Relaxed structures: GeO2

Biaxial strain was applied to GeO2 in the (001) plane. Positive strain is tensile. The atoms and the rest of the lattice relaxed, so that the only stress is the imposed one.

GeO2 (P42/mnm), -1% biaxial strain in the (001) plane, relaxed in PBE (VASP):
{"group": "P4_2/mnm", "cell": {"a": 4.441, "c": 2.926}, "sites": [["Ge", "2a", 0, 0, 0], ["O", "4f", 0.1938, 0.8062, 0.5]]}

GeO2 (P42/mnm), -2% biaxial strain in the (001) plane, relaxed in PBE (VASP):
{"group": "P4_2/mnm", "cell": {"a": 4.396, "c": 2.946}, "sites": [["Ge", "2a", 0, 0, 0], ["O", "4f", 0.1944, 0.8056, 0.5]]}

GeO2 (P42/mnm), -3% biaxial strain in the (001) plane, relaxed in PBE (VASP):
{"group": "P4_2/mnm", "cell": {"a": 4.352, "c": 2.968}, "sites": [["Ge", "2a", 0, 0, 0], ["O", "4f", 0.1949, 0.8051, 0.5]]}

GeO2 (P42/mnm), -3% biaxial strain in the (001) plane, other dimensions held, relaxed in PBE (VASP):
{"group": "P4_2/mnm", "cell": {"a": 4.352, "c": 2.908}, "sites": [["Ge", "2a", 0, 0, 0], ["O", "4f", 0.1951, 0.8049, 0.5]]}
